Monoclinic Ti2ZrMoSe7Te from first principles

Ti2ZrMoSe7Te was built from Hf2Zr2Se7Te (Pm; itself made from HfSe2 by substitution) by replacing Hf by Ti, then replacing 50% of the Zr by Mo in an ordered pattern.

Method
r2SCAN+rVV10: meta-GGA DFT (VASP), gave the structure
HSE06: hybrid DFT (VASP), at the r2SCAN+rVV10 geometry
rev-vdW-DF2: plane-wave DFT (VASP), relaxed for itself

Computing times, on virtual CPUs of a shared Intel Xeon server
Method | k-points | One run
r2SCAN+rVV10 (VASP) | 5×9×3 | not given
rev-vdW-DF2 (VASP) | 5×9×3 | not given
r2SCAN-L (VASP) | 5×9×3 | not given
r2SCAN (VASP) | 5×9×3 | not given
HSE06 (VASP) | 6×10×4 | not given
PBEsol+DMFT (w2dynamics) | 10×6×4 | 14 min on 16 CPUs
One run is the wall time to compute the 12-atom cell from scratch, at fixed geometry with those k-points, plus any analysis of its bands, orbitals and charges, which differs between methods. HSE06 (VASP) takes its exact exchange from every second k-point along each axis. DMFT's k-points and times are for primitive cells, which can have fewer atoms, and one run covers its bands and all the iterations of its loop.

A machine-learned potential finds that this structure, once disturbed, distorts and gains at least 20 meV per atom. HSE06 tends to make a metal's bands too wide and its moments too large, so a GGA is often nearer to measurement. The density of states is a broadened average over interpolated bands, and can be 20% or more from the value at the Fermi level itself.

Structure
The crystal is monoclinic (Pm). Its primitive cell in extended XYZ format, in Å:
12
Lattice="6.2391 -0.003 0 0 0 -3.5686 -0.0194 12.547 0" pbc="T T T"
Se 1.046 1.468 -1.784
Se 5.202 10.942 -1.784
Se 0.931 7.942 -1.784
Se 1.988 4.765 0
Se 4.123 1.478 0
Se 2.04 10.954 0
Se 4.227 7.972 0
Mo 3.199 12.429 -1.784
Zr 3.061 6.404 -1.784
Te 5.221 4.519 -1.784
Ti 0.019 12.537 0
Ti 0.002 6.404 0

Properties
Property | r2SCAN+rVV10 | HSE06 | rev-vdW-DF2
Formation energy (eV/atom) | −1.051 | n/a | −0.925
Volume per atom (Å³) | 23.28 | n/a | 22.59
Density of states within 0.4 eV of E_F (states/eV per atom) | 0.46 | 0.27 | 0.52

It has no band gap in r2SCAN+rVV10, and the states at the Fermi level are mainly Mo d and Ti d. It has none in HSE06 either. The tight-binding model GFN1-xTB has no result, as it relaxes the crystal to another structure. Dynamical mean-field theory (PBEsol+DMFT in w2dynamics; U = 3.2 eV and J = 0.53 eV on Mo d; U = 3.7 eV and J = 0.57 eV on Ti d; a static U of 3 eV on Se p and 2 eV on Te p) describes the paramagnet at 600 K. Such results depend on U and J, and some true Mott insulators stay metals. The paramagnet is a metal whose quasiparticles are damped, so its mass enhancement is rough. It has a mass enhancement of 1.4 and unscreened d moments of up to 0.8 μB.